Relaxed structures: Sr2Zr7O16

In Sr2Zr7O16, every Sr atom was replaced by Ba or Pb. Each began in the structure of Sr2Zr7O16, and the atoms and the lattice relaxed within its symmetry.

Ba2Zr7O16 (R-3), relaxed in PBEsol (VASP):
{"group": "R-3", "cell": {"a": 6.455, "c": 27.1}, "sites": [["Ba", "6c", 0, 0, 0.3337], ["O", "6c", 0, 0, 0.2344], ["O", "6c", 0, 0, 0.4315], ["O", "18f", 0.0051, 0.2691, 0.955], ["O", "18f", 0.0124, 0.2898, 0.1373], ["Zr", "3a", 0, 0, 0], ["Zr", "18f", 0.002, 0.3702, 0.8835]]}
